Relaxed structures: Ta4Mo3

Films of Ta4Mo3 with (0001) faces were cut to different thicknesses. Each has the bulk's composition, and bare surfaces. Indices refer to the conventional cell of the ordered crystal (R-3m). On the cubic axes of the simpler crystal in which Mo and Ta aren't told apart, (0001) is of the type {111}. The in-plane lattice was held at the bulk's, and all atoms relaxed.

Ta4Mo3 (R-3m), relaxed in r2SCAN (VASP):
{"group": "R-3m", "cell": {"a": 4.552, "c": 19.771}, "sites": [["Mo", "3a", 0, 0, 0], ["Mo", "6c", 0, 0, 0.4309], ["Ta", "6c", 0, 0, 0.1383], ["Ta", "6c", 0, 0, 0.2873]]}

Ta4Mo3 (R-3m), relaxed in PBEsol (VASP):
{"group": "R-3m", "cell": {"a": 4.515, "c": 19.641}, "sites": [["Mo", "3a", 0, 0, 0], ["Mo", "6c", 0, 0, 0.4306], ["Ta", "6c", 0, 0, 0.1388], ["Ta", "6c", 0, 0, 0.2873]]}

Ta4Mo3 (R-3m), relaxed in r2SCAN-L (VASP):
{"group": "R-3m", "cell": {"a": 4.565, "c": 19.81}, "sites": [["Mo", "3a", 0, 0, 0], ["Mo", "6c", 0, 0, 0.4308], ["Ta", "6c", 0, 0, 0.1384], ["Ta", "6c", 0, 0, 0.2873]]}

The (0001) surface of Ta4Mo3 (R-3m), 6.5 Å film, relaxed in r2SCAN (VASP):
7
Lattice="4.5521 0 0 -2.276 3.9422 0 0 0 18.4523" pbc="T T F"
Ta 2.276 1.314 6.677
Mo 0 2.628 7.412
Ta 0 0 8.276
Mo 2.276 1.314 9.226
Ta 0 2.628 10.176
Mo 0 0 11.041
Ta 2.276 1.314 11.776

The (0001) surface of Ta4Mo3 (R-3m), 6.5 Å film, relaxed in PBEsol (VASP):
7
Lattice="4.5151 0 0 -2.2576 3.9102 0 0 0 18.4523" pbc="T T F"
Ta 2.258 1.303 6.681
Mo 0 2.607 7.427
Ta 0 0 8.279
Mo 2.258 1.303 9.226
Ta 0 2.607 10.173
Mo 0 0 11.025
Ta 2.258 1.303 11.772

The (0001) surface of Ta4Mo3 (R-3m), 13.1 Å film, relaxed in r2SCAN (VASP):
14
Lattice="4.5521 0 0 -2.276 3.9422 0 0 0 25.0001" pbc="T T F"
Ta 2.276 1.314 6.684
Mo 0 2.628 7.404
Ta 0 0 8.238
Mo 2.276 1.314 9.224
Ta 0 2.628 10.125
Mo 0 0 11.131
Ta 2.276 1.314 11.964
Ta 0 2.628 13.036
Mo 0 0 13.869
Ta 2.276 1.314 14.875
Mo 0 2.628 15.776
Ta 0 0 16.762
Mo 2.276 1.314 17.596
Ta 0 2.628 18.316

The (0001) surface of Ta4Mo3 (R-3m), 13.1 Å film, relaxed in PBEsol (VASP):
14
Lattice="4.5151 0 0 -2.2576 3.9102 0 0 0 25.0001" pbc="T T F"
Ta 2.258 1.303 6.711
Mo 0 2.607 7.438
Ta 0 0 8.26
Mo 2.258 1.303 9.246
Ta 0 2.607 10.14
Mo 0 0 11.134
Ta 2.258 1.303 11.971
Ta 0 2.607 13.03
Mo 0 0 13.866
Ta 2.258 1.303 14.86
Mo 0 2.607 15.754
Ta 0 0 16.74
Mo 2.258 1.303 17.562
Ta 0 2.607 18.289

The (0001) surface of Ta4Mo3 (R-3m), 19.6 Å film, relaxed in r2SCAN (VASP):
21
Lattice="4.5521 0 0 -2.276 3.9422 0 0 0 31.5478" pbc="T T F"
Ta 2.276 1.314 6.667
Mo 0 2.628 7.392
Ta 0 0 8.23
Mo 2.276 1.314 9.207
Ta 0 2.628 10.11
Mo 0 0 11.109
Ta 2.276 1.314 11.944
Ta 0 2.628 13.037
Mo 0 0 13.847
Ta 2.276 1.314 14.863
Mo 0 2.628 15.774
Ta 0 0 16.684
Mo 2.276 1.314 17.701
Ta 0 2.628 18.51
Ta 0 0 19.604
Mo 2.276 1.314 20.439
Ta 0 2.628 21.438
Mo 0 0 22.341
Ta 2.276 1.314 23.318
Mo 0 2.628 24.156
Ta 0 0 24.881

The (0001) surface of Ta4Mo3 (R-3m), 19.6 Å film, relaxed in PBEsol (VASP):
21
Lattice="4.5151 0 0 -2.2576 3.9102 0 0 0 31.5478" pbc="T T F"
Ta 2.258 1.303 6.705
Mo 0 2.607 7.439
Ta 0 0 8.264
Mo 2.258 1.303 9.243
Ta 0 2.607 10.139
Mo 0 0 11.129
Ta 2.258 1.303 11.97
Ta 0 2.607 13.047
Mo 0 0 13.863
Ta 2.258 1.303 14.866
Mo 0 2.607 15.774
Ta 0 0 16.682
Mo 2.258 1.303 17.685
Ta 0 2.607 18.501
Ta 0 0 19.578
Mo 2.258 1.303 20.419
Ta 0 2.607 21.408
Mo 0 0 22.305
Ta 2.258 1.303 23.284
Mo 0 2.607 24.109
Ta 0 0 24.843

The (0001) surface of Ta4Mo3 (R-3m), 19.6 Å film, relaxed in r2SCAN-L (VASP):
21
Lattice="4.5652 0 0 -2.2826 3.9535 0 0 0 31.5478" pbc="T T F"
Ta 2.283 1.318 6.618
Mo 0 2.636 7.345
Ta 0 0 8.192
Mo 2.283 1.318 9.17
Ta 0 2.636 10.082
Mo 0 0 11.081
Ta 2.283 1.318 11.927
Ta 0 2.636 13.023
Mo 0 0 13.839
Ta 2.283 1.318 14.857
Mo 0 2.636 15.774
Ta 0 0 16.691
Mo 2.283 1.318 17.709
Ta 0 2.636 18.525
Ta 0 0 19.621
Mo 2.283 1.318 20.467
Ta 0 2.636 21.465
Mo 0 0 22.378
Ta 2.283 1.318 23.356
Mo 0 2.636 24.202
Ta 0 0 24.929
